Relaxed structures: SnGe3

Films of SnGe3 with (11-20) faces were cut to different thicknesses. Hydrogen caps every broken bond. Indices refer to the conventional cell of the ordered crystal (R3m). On the cubic axes of the simpler crystal in which Ge and Sn aren't told apart, (11-20) is of the type {110}. The in-plane lattice was held at the bulk's, and all atoms relaxed.

The (11-20) surface of SnGe3 (R3m), 10.6 Å film, hydrogen-capped, relaxed in PBE:
28
Lattice="7.359 0 0 -2.4424 6.925 0 0 0 24.2946" pbc="T T F"
H 5.465 4.161 6.388
H 6.629 0.195 6.567
H 2.882 0.375 6.859
H 2.103 3.993 6.862
Sn -1.206 3.466 7.827
Ge 6.018 0.825 7.854
Ge 1.281 4.395 8.127
Ge 1.266 6.895 8.121
Sn 7.357 0.001 9.988
Ge 4.837 4.279 9.982
Ge 2.529 0.911 10.106
Ge 2.482 3.459 10.101
Ge 3.69 0.004 12.147
Ge 6.05 0.822 12.147
Sn -1.214 3.465 12.147
Ge 1.328 4.366 12.147
Ge 2.529 0.911 14.189
Ge 2.482 3.459 14.193
Sn 7.357 0.001 14.306
Ge 4.837 4.279 14.312
Ge 1.281 4.395 16.168
Ge 1.266 6.895 16.174
Ge 6.018 0.825 16.441
Sn -1.206 3.466 16.468
H 2.882 0.375 17.435
H 2.103 3.993 17.433
H 6.629 0.195 17.727
H 5.465 4.161 17.907

The (11-20) surface of SnGe3 (R3m), 12.7 Å film, hydrogen-capped, relaxed in PBE:
32
Lattice="7.359 0 0 -2.4424 6.925 0 0 0 26.4144" pbc="T T F"
H 5.481 4.161 6.364
H 6.613 0.187 6.556
H 2.868 0.375 6.887
H 2.114 3.995 6.888
Ge 6.015 0.824 7.845
Sn -1.207 3.465 7.811
Ge 1.277 4.394 8.145
Ge 1.265 6.895 8.141
Sn -0.001 0.001 9.978
Ge 4.834 4.279 9.964
Ge 2.53 0.911 10.13
Ge 2.479 3.46 10.123
Ge 6.053 0.825 12.134
Sn -1.216 3.467 12.124
Ge 3.694 0.005 12.176
Ge 1.325 4.367 12.175
Ge 2.546 0.904 14.239
Ge 2.473 3.467 14.238
Sn 0.005 0.004 14.29
Ge 4.832 4.287 14.28
Ge 1.308 4.373 16.285
Ge 1.258 6.923 16.292
Sn -1.222 3.463 16.437
Ge 6.055 0.817 16.45
Ge 2.498 0.932 18.27
Ge 2.486 3.433 18.274
Sn 0.014 0.002 18.603
Ge 4.793 4.286 18.569
H 3.335 0.533 19.526
H 1.646 3.837 19.527
H 5.392 3.649 19.858
H 6.702 0.699 20.05
